Relaxed structures: Zr2TiN3

One point defect at a time was put into Zr2TiN3: Ti vacancy; Zr vacancy. The perfect cell has 30 atoms. Its lattice was held, and the atoms relaxed.

Zr2TiN3 (I4/mmm), relaxed in r2SCAN (VASP):
{"group": "I4/mmm", "cell": {"a": 3.18, "c": 13.491}, "sites": [["N", "2a", 0, 0, 0], ["N", "4e", 0, 0, 0.3352], ["Ti", "2b", 0, 0, 0.5], ["Zr", "4e", 0, 0, 0.1602]]}

A neutral Ti vacancy in Zr2TiN3 (I4/mmm), 30-atom cell, relaxed in r2SCAN (VASP):
{"group": "I4/m", "cell": {"a": 7.111, "c": 13.491}, "sites": [["N", "2a", 0, 0, 0], ["N", "4e", 0, 0, 0.3262], ["N", "8h", 0.1049, 0.3155, 0.5], ["N", "16i", 0.0992, 0.2997, 0.1639], ["Ti", "8h", 0.1196, 0.3088, 0], ["Zr", "4e", 0, 0, 0.1568], ["Zr", "16i", 0.0979, 0.2962, 0.3414]]}

A neutral Ti vacancy in Zr2TiN3 (I4/mmm), 30-atom cell, relaxed in PBE (Quantum ESPRESSO):
{"group": "I4/m", "cell": {"a": 7.13, "c": 13.514}, "sites": [["N", "2a", 0, 0, 0], ["N", "4e", 0, 0, 0.3269], ["N", "8h", 0.1044, 0.3148, 0.5], ["N", "16i", 0.0993, 0.2997, 0.1634], ["Ti", "8h", 0.1187, 0.3088, 0], ["Zr", "4e", 0, 0, 0.157], ["Zr", "16i", 0.0981, 0.2963, 0.341]]}

A neutral Zr vacancy in Zr2TiN3 (I4/mmm), 30-atom cell, relaxed in r2SCAN (VASP):
{"group": "I4", "cell": {"a": 7.111, "c": 13.491}, "sites": [["N", "2a", 0, 0, 0.2537], ["N", "2a", 0, 0, 0.6025], ["N", "2a", 0, 0, 0.9376], ["N", "8c", 0.0998, 0.2993, 0.7641], ["N", "8c", 0.1024, 0.3141, 0.4363], ["N", "8c", 0.1025, 0.2967, 0.1003], ["Ti", "2a", 0, 0, 0.0952], ["Ti", "8c", 0.0875, 0.2803, 0.5969], ["Zr", "2a", 0, 0, 0.771], ["Zr", "8c", 0.0986, 0.2963, 0.2622], ["Zr", "8c", 0.1203, 0.3062, 0.9404]]}

A neutral Zr vacancy in Zr2TiN3 (I4/mmm), 30-atom cell, relaxed in PBE (Quantum ESPRESSO):
{"group": "I4", "cell": {"a": 7.13, "c": 13.514}, "sites": [["N", "2a", 0, 0, 0.254], ["N", "2a", 0, 0, 0.6013], ["N", "2a", 0, 0, 0.9381], ["N", "8c", 0.0997, 0.2994, 0.7636], ["N", "8c", 0.1019, 0.313, 0.437], ["N", "8c", 0.1041, 0.2968, 0.1002], ["Ti", "2a", 0, 0, 0.0952], ["Ti", "8c", 0.0873, 0.2799, 0.5971], ["Zr", "2a", 0, 0, 0.7708], ["Zr", "8c", 0.0985, 0.2962, 0.2626], ["Zr", "8c", 0.1195, 0.3056, 0.9399]]}
